Relaxed structures: WTi3O8

One point defect at a time was put into WTi3O8: O vacancy (site 1 of 3); O vacancy (site 2 of 3); Ti vacancy (site 1 of 2). The perfect cell has 24 atoms. Its lattice was held, and the atoms relaxed.

WTi3O8 (Cmmm), spin-polarized, relaxed in r2SCAN (doubtful):
{"group": "Cmmm", "cell": {"a": 6.526, "b": 6.63, "c": 5.926}, "sites": [["O", "4g", 0.1998, 0, 0], ["O", "4h", 0.1966, 0, 0.5], ["O", "8n", 0, 0.3015, 0.2461], ["Ti", "2c", 0, 0.5, 0.5], ["Ti", "4k", 0, 0, 0.2553], ["W", "2b", 0, 0.5, 0]]}

A neutral O vacancy (site 1 of 3) in WTi3O8 (Cmmm), 24-atom cell, spin-polarized, relaxed in PBE:
23
Lattice="6.5968 0 0 0 -6.7194 0 3.2984 3.3597 -5.9109" pbc="T T T"
O 5.279 -0.066 -5.852
O 7.915 -0.066 -5.852
W 3.298 -0.037 -5.89
O 4.741 -3.293 -5.842
O 8.453 -3.293 -5.842
Ti 3.298 -3.361 -4.464
Ti 6.597 0.399 -4.464
O 3.298 1.348 -4.454
O 3.298 -1.389 -4.433
O 6.597 2.185 -4.431
O 5.315 -0.06 -3.06
O 7.878 -0.06 -3.06
O 1.916 -3.319 -2.98
O 4.681 -3.319 -2.98
Ti 3.298 -0.037 -2.916
Ti 6.597 -3.451 -2.602
Ti 3.298 -3.406 -1.642
Ti 6.597 -0.059 -1.602
O 3.298 -5.291 -1.531
O 3.298 -1.513 -1.461
O 6.597 -4.874 -1.314
O 6.597 -1.937 -1.307
W 3.298 -0.038 -0.301

A neutral O vacancy (site 2 of 3) in WTi3O8 (Cmmm), 24-atom cell, spin-polarized, relaxed in PBE:
{"group": "Imm2", "cell": {"a": 6.719, "b": 11.822, "c": 6.597}, "sites": [["O", "2a", 0, 0, 0.1796], ["O", "2b", 0, 0.5, 0.2058], ["O", "2b", 0, 0.5, 0.7947], ["O", "4d", 0, 0.253, 0.7992], ["O", "4d", 0, 0.2544, 0.2072], ["O", "8e", 0.194, 0.1169, 0.5063], ["O", "8e", 0.2129, 0.38, 0.4945], ["Ti", "4d", 0, 0.1441, 0.0116], ["Ti", "4d", 0, 0.2663, 0.5077], ["Ti", "4d", 0, 0.3789, 0.0013], ["W", "2a", 0, 0, 0.466], ["W", "2b", 0, 0.5, 0.4981]]}

A neutral Ti vacancy (site 1 of 2) in WTi3O8 (Cmmm), 24-atom cell, spin-polarized, relaxed in PBE:
23
Lattice="6.5968 0 0 0 -6.7194 0 3.2984 3.3597 -5.9109" pbc="T T T"
W 3.298 0 -5.85
O 5.268 0 -5.863
O 7.925 0 -5.863
O 6.597 -2.074 -4.493
O 6.597 2.074 -4.493
O 3.298 -1.247 -4.445
Ti 6.597 0 -4.391
O 3.298 1.247 -4.445
Ti 3.298 0 -3.052
Ti 6.597 -3.36 -2.961
O 5.314 0 -2.989
O 7.879 0 -2.989
O 1.87 -3.36 -2.779
O 4.726 -3.36 -2.779
Ti 3.298 -3.36 -1.702
O 3.298 -5.399 -1.457
O 3.298 -1.321 -1.457
O 6.597 -4.679 -1.381
O 6.597 -2.04 -1.381
Ti 6.597 0 -1.357
O 1.413 0 -0.178
O 5.184 0 -0.178
W 3.298 0 -0.05

A neutral Ti vacancy (site 1 of 2) in WTi3O8 (Cmmm), 24-atom cell, spin-polarized, relaxed in r2SCAN:
23
Lattice="6.5257 0 0 0 -6.6296 0 3.2628 3.3148 -5.9259" pbc="T T T"
W 6.526 -3.315 -5.856
O 5.208 0 -5.903
O 7.843 0 -5.903
W 3.263 0 -5.733
O 6.526 -2.017 -4.526
O 3.263 -1.26 -4.461
O 3.263 1.26 -4.461
O 6.526 2.018 -4.526
Ti 6.526 0 -4.431
O 5.26 0 -3.014
O 7.791 0 -3.014
Ti 3.263 0 -2.902
O 1.869 -3.315 -2.845
O 4.657 -3.315 -2.845
Ti 6.526 -3.315 -2.796
Ti 3.263 -3.315 -1.749
O 3.263 -5.34 -1.508
O 3.263 -1.29 -1.508
O 6.526 -4.623 -1.414
O 6.526 -2.006 -1.414
Ti 6.526 0 -1.402
O 1.423 0 -0.208
O 5.103 0 -0.208
